Pd4TeSe7 (P3m1)

This crystal was derived from PdTe2 (P-3m1) by replacing 87.5% of the Te by Se in an ordered pattern.

Method
PBEsol: plane-wave DFT (VASP), gave the structure
PET-OMAD-S: machine-learned potential, relaxed for itself

Computing times, on virtual CPUs of a shared server
Method | k-points | One run
PBEsol (VASP) | 7×5×5 | 3.4 min on 1 CPU
PET-OMAD-S | n/a | 1.1 s on 1 CPU
One run is the wall time to compute the 12-atom cell from scratch, at fixed geometry with those k-points, plus any analysis of its bands, orbitals and charges, which differs between methods.

The density of states is a broadened average over interpolated bands, and can be 20% or more from the value at the Fermi level itself.

Structure
The crystal is trigonal (P3m1). Its primitive cell in POSCAR format:
Pd4TeSe7
1.0
0 0 4.784
7.5775 0 0
3.7888 6.5623 0
Pd Se Te
4 7 1
Direct
0.0048 0.9939 0.0031
0.9958 0 0.5
0.0048 0.5031 0.0031
0.0048 0.5031 0.4939
0.2607 0.1666 0.1668
0.2607 0.1666 0.6666
0.2913 0.6667 0.1667
0.2607 0.6668 0.6666
0.7368 0.3367 0.3316
0.7368 0.8316 0.8367
0.7368 0.8316 0.3316
0.7062 0.3333 0.8333

Properties
Formation energy (eV/atom): PBEsol gives −0.336, PET-OMAD-S gives −0.327
Volume per atom (Å³): PBEsol gives 19.82, PET-OMAD-S gives 19.68
Bulk modulus (GPa): PET-OMAD-S gives 71
Density of states within 0.4 eV of E_F (states/eV per atom): PBEsol gives 0.41

It has no band gap in PBEsol, and the states at the Fermi level are mainly Se p and Pd d.

Stability
At 0 K, PET-OMAD-S finds no imaginary vibration in a supercell of 24 atoms. Its PBEsol energy of mixing from PdTe2 and PdSe2 in the P-3m1 structure is +3 meV/atom.